Relaxed structures: FePO4

In FePO4, every P atom was replaced by N, V or As. Each began in the structure of FePO4, and the atoms and the lattice relaxed within its symmetry.

FeAsO4 (Cmcm), spin-polarized, relaxed in PBE (VASP):
{"group": "Cmcm", "cell": {"a": 5.539, "b": 8.254, "c": 6.451}, "sites": [["As", "4c", 0, 0.3471, 0.25], ["Fe", "4a", 0, 0, 0], ["O", "8f", 0, 0.2318, 0.0306], ["O", "8g", 0.2477, 0.0251, 0.75]]}

FeVO4 (Cmcm), held on the lattice of FePO4, spin-polarized, relaxed in PBE (VASP):
{"group": "Cmcm", "cell": {"a": 5.307, "b": 7.921, "c": 6.452}, "sites": [["Fe", "4a", 0, 0, 0], ["O", "8f", 0, 0.2374, 0.5297], ["O", "8g", 0.2373, 0.0145, 0.25], ["V", "4c", 0, 0.3542, 0.75]]}
